Relaxed structures: Ca3PCl3

Biaxial strain was applied to Ca3PCl3 in the (001) plane. Positive strain is tensile. The atoms and the rest of the lattice relaxed, so that the only stress is the imposed one.

Ca3PCl3 (Pm-3m), relaxed in PBEsol (VASP):
{"group": "Pm-3m", "cell": {"a": 5.626}, "sites": [["Ca", "3d", 0, 0, 0.5], ["Cl", "3c", 0, 0.5, 0.5], ["P", "1a", 0, 0, 0]]}

Ca3PCl3 (Pm-3m), relaxed in LDA (CP2K):
{"group": "Pm-3m", "cell": {"a": 5.57}, "sites": [["Ca", "3d", 0, 0, 0.5], ["Cl", "3c", 0, 0.5, 0.5], ["P", "1a", 0, 0, 0]]}

Ca3PCl3 (Pm-3m), -3% biaxial strain in the (001) plane, relaxed in PBEsol (VASP):
{"group": "P4/mmm", "cell": {"a": 5.457, "c": 5.671}, "sites": [["Ca", "1b", 0, 0, 0.5], ["Ca", "2f", 0, 0.5, 0], ["Cl", "1c", 0.5, 0.5, 0], ["Cl", "2e", 0, 0.5, 0.5], ["P", "1a", 0, 0, 0]]}

Ca3PCl3 (Pm-3m), -3% biaxial strain in the (001) plane, relaxed in LDA (CP2K):
{"group": "P4/mmm", "cell": {"a": 5.403, "c": 5.61}, "sites": [["Ca", "1b", 0, 0, 0.5], ["Ca", "2f", 0, 0.5, 0], ["Cl", "1c", 0.5, 0.5, 0], ["Cl", "2e", 0, 0.5, 0.5], ["P", "1a", 0, 0, 0]]}

Ca3PCl3 (Pm-3m), -1.5% biaxial strain in the (001) plane, relaxed in PBEsol (VASP):
{"group": "P4/mmm", "cell": {"a": 5.541, "c": 5.648}, "sites": [["Ca", "1b", 0, 0, 0.5], ["Ca", "2f", 0, 0.5, 0], ["Cl", "1c", 0.5, 0.5, 0], ["Cl", "2e", 0, 0.5, 0.5], ["P", "1a", 0, 0, 0]]}

Ca3PCl3 (Pm-3m), -1.5% biaxial strain in the (001) plane, relaxed in LDA (CP2K):
{"group": "P4/mmm", "cell": {"a": 5.487, "c": 5.59}, "sites": [["Ca", "1b", 0, 0, 0.5], ["Ca", "2f", 0, 0.5, 0], ["Cl", "1c", 0.5, 0.5, 0], ["Cl", "2e", 0, 0.5, 0.5], ["P", "1a", 0, 0, 0]]}

Ca3PCl3 (Pm-3m), +1.5% biaxial strain in the (001) plane, relaxed in PBEsol (VASP):
{"group": "P4/mmm", "cell": {"a": 5.71, "c": 5.604}, "sites": [["Ca", "1b", 0, 0, 0.5], ["Ca", "2f", 0, 0.5, 0], ["Cl", "1c", 0.5, 0.5, 0], ["Cl", "2e", 0, 0.5, 0.5], ["P", "1a", 0, 0, 0]]}

Ca3PCl3 (Pm-3m), +1.5% biaxial strain in the (001) plane, relaxed in LDA (CP2K):
{"group": "P4/mmm", "cell": {"a": 5.654, "c": 5.55}, "sites": [["Ca", "1b", 0, 0, 0.5], ["Ca", "2f", 0, 0.5, 0], ["Cl", "1c", 0.5, 0.5, 0], ["Cl", "2e", 0, 0.5, 0.5], ["P", "1a", 0, 0, 0]]}

Ca3PCl3 (Pm-3m), +3% biaxial strain in the (001) plane, relaxed in PBEsol (VASP):
{"group": "P4/mmm", "cell": {"a": 5.794, "c": 5.583}, "sites": [["Ca", "1b", 0, 0, 0.5], ["Ca", "2f", 0, 0.5, 0], ["Cl", "1c", 0.5, 0.5, 0], ["Cl", "2e", 0, 0.5, 0.5], ["P", "1a", 0, 0, 0]]}

Ca3PCl3 (Pm-3m), +3% biaxial strain in the (001) plane, relaxed in LDA (CP2K):
{"group": "P4/mmm", "cell": {"a": 5.737, "c": 5.531}, "sites": [["Ca", "1b", 0, 0, 0.5], ["Ca", "2f", 0, 0.5, 0], ["Cl", "1c", 0.5, 0.5, 0], ["Cl", "2e", 0, 0.5, 0.5], ["P", "1a", 0, 0, 0]]}

Ca3PCl3 (Pm-3m), +3% biaxial strain in the (001) plane, other dimensions held, relaxed in PBEsol (VASP):
{"group": "P4/mmm", "cell": {"a": 5.794, "c": 5.626}, "sites": [["Ca", "1b", 0, 0, 0.5], ["Ca", "2f", 0, 0.5, 0], ["Cl", "1c", 0.5, 0.5, 0], ["Cl", "2e", 0, 0.5, 0.5], ["P", "1a", 0, 0, 0]]}

Ca3PCl3 (Pm-3m), +3% biaxial strain in the (001) plane, other dimensions held, relaxed in LDA (CP2K):
{"group": "P4/mmm", "cell": {"a": 5.737, "c": 5.57}, "sites": [["Ca", "1b", 0, 0, 0.5], ["Ca", "2f", 0, 0.5, 0], ["Cl", "1c", 0.5, 0.5, 0], ["Cl", "2e", 0, 0.5, 0.5], ["P", "1a", 0, 0, 0]]}
